Computed properties of Mg2AgSn2 (I41/amd)

This crystal was built from Li2AgSn2 (I41/amd) by replacing Li by Mg.

The geometry is from PBEsol (VASP, 520 eV cutoff) under symmetry constraints. Values from the machine-learned potential SevenNet-0 follow a separate relaxation.

Computing times, on virtual CPUs of a shared server
Method | k-points | One run
PBEsol (VASP) | 7×7×7 | 3.2 min on 2 CPUs
revTPSS (VASP) | 7×7×7 | 3.6 min on 2 CPUs
SevenNet-0 | n/a | under 1 s on 1 CPU
One run is the wall time to compute the 10-atom cell from scratch, at fixed geometry with those k-points, plus any analysis of its bands, orbitals and charges, which differs between methods.

The density of states is a broadened average over interpolated bands, and can be 20% or more from the value at the Fermi level itself.

The crystal is tetragonal (I41/amd). Its primitive cell in JSON:
{"lattice_angstrom": [[0.0, -4.6911, 0.0], [-4.6911, 0.0, 0.0], [2.3456, -2.3456, -10.4802]], "species": ["Mg", "Mg", "Mg", "Mg", "Ag", "Ag", "Sn", "Sn", "Sn", "Sn"], "fractional": [[0.3218, 0.6782, 0.3565], [0.0718, 0.4282, 0.8565], [0.4282, 0.0718, 0.1435], [0.6782, 0.3218, 0.6435], [0.25, 0.25, 0.5], [0.5, 0.5, 0.0], [0.8272, 0.1728, 0.3455], [0.5772, 0.9228, 0.8455], [0.9228, 0.5772, 0.1545], [0.1728, 0.8272, 0.6545]]}

Property | Method and value
Formation energy (eV/atom) | PBEsol gives −0.118, SevenNet-0 gives −0.142
Volume per atom (Å³) | PBEsol gives 23.06, SevenNet-0 gives 24.08
Bulk modulus (GPa) | SevenNet-0 gives 43
Density of states at E_F (states/eV per atom) | PBEsol gives 0.42

It has no band gap in PBEsol.

At 0 K, SevenNet-0 finds no imaginary vibration in a supercell of 40 atoms.